Relaxed structures: NbTa3O8

In NbTa3O8, one Nb atom in 4 was replaced by Sc or In. All runs used one cell of 48 atoms, in which the atoms and the lattice relaxed.

Sc substituting for Nb in NbTa3O8 (P4/mmm), 1 in 4, relaxed in PBE:
{"group": "I4/mmm", "cell": {"a": 7.085, "c": 20.029}, "sites": [["Nb", "2a", 0, 0, 0], ["Nb", "4c", 0, 0.5, 0], ["O", "16n", 0, 0.25, 0.3114], ["O", "16n", 0, 0.2502, 0.1888], ["O", "16n", 0, 0.2507, 0.0676], ["O", "16n", 0, 0.2525, 0.4336], ["Sc", "2b", 0, 0, 0.5], ["Ta", "4d", 0, 0.5, 0.25], ["Ta", "4e", 0, 0, 0.2491], ["Ta", "16m", 0.2484, 0.2484, 0.379]]}

In substituting for Nb in NbTa3O8 (P4/mmm), 1 in 4, relaxed in PBE:
{"group": "I4/mmm", "cell": {"a": 7.007, "c": 22.923}, "sites": [["In", "2b", 0, 0, 0.5], ["Nb", "2a", 0, 0, 0], ["Nb", "4c", 0, 0.5, 0], ["O", "16n", 0, 0.2466, 0.2825], ["O", "16n", 0, 0.2512, 0.0554], ["O", "16n", 0, 0.261, 0.1726], ["O", "16n", 0, 0.2786, 0.4007], ["Ta", "4d", 0, 0.5, 0.25], ["Ta", "4e", 0, 0, 0.2419], ["Ta", "16m", 0.2242, 0.2242, 0.1149]]}
